Crystal record: LuMnGe (Pnma)

The starting structure is that of TmCoSi (Pnma), with Co replaced by Mn, Tm replaced by Lu, and Si replaced by Ge.

Method
VASP relaxed the atoms and the lattice in PBE, with PBE PAW potentials (Mn_pv, Ge_d, Lu_3), a 520 eV cutoff, Gaussian smearing of 0.1 eV and 4×7×4 k-points along the computed cell's own vectors. The spins are collinear and spin–orbit coupling is left out, so no moment has an orbital part. An atom's moment is the part within a sphere round it, so the atoms' moments needn't add up to the cell's. In a test, such moments on V to Ni lay typically 0.2 to 0.4 μB from measured ordered moments. In a test, a search of spin orders like the one below ended with antiparallel spins for three in four known antiferromagnets, and with parallel ones for seven in eight ferromagnets.

Computing times, on virtual CPUs of a shared Intel Xeon server
Method | k-points | Work | Runs | Total CPU time
PBE (VASP) | 4×7×4 | 1 cell of 12 atoms, relaxed | 10 | 7.5 h
A total includes any relaxation, mostly from another method's geometry, and further runs for band edges, spin states, other properties or references, whose cells and meshes can differ.

The PBE formation energy is against the pure elements, each relaxed by the same method, and has no fitted corrections. In a test on known compounds, such values lay typically 0.05 eV per atom from measured enthalpies, and over 0.18 in one case of ten. It doesn't show whether the crystal is stable against other compounds.

Structure
The crystal is orthorhombic (Pnma). Its 12-atom cell in POSCAR format:
LuMnGe
1.0
6.8794 0 0
0 4.0554 0
0 0 7.8746
Mn Ge Lu
4 4 4
Direct
0.139 0.25 0.0601
0.639 0.25 0.4399
0.861 0.75 0.9399
0.361 0.75 0.5601
0.2727 0.25 0.3793
0.7727 0.25 0.1207
0.7273 0.75 0.6207
0.2273 0.75 0.8793
0.0226 0.25 0.6831
0.5226 0.25 0.8169
0.9774 0.75 0.3169
0.4774 0.75 0.1831

Spin moments in μB, in the same order of atoms:
PBE: 3.08 3.08 −3.08 −3.08 0.00 0.00 0.00 0.00 0.08 0.08 −0.08 −0.08

Results
Property | Method and value
Net spin moment of the 12-atom cell | PBE gives 0.00 μB
Formation energy | PBE gives −0.530 eV/atom
Volume | PBE gives 18.31 Å³ per atom

In PBE the state given has antiparallel spins that cancel, and no gap or one of under 0.1 eV. Its spins started with sizes of 4 μB on Mn. The crystal was first relaxed from a start with parallel spins, and two other patterns of signs were then tried at that geometry. The lower lay 107 meV per atom of Mn below the first state, so it was relaxed in its turn and is the one given. The first had parallel spins, with a net moment of 9.97 μB for this cell. An order that wasn't tried may lie lower. The relaxation kept the symmetry of the atoms and their starting spins. Any distortions of under 0.02 Å were then averaged out.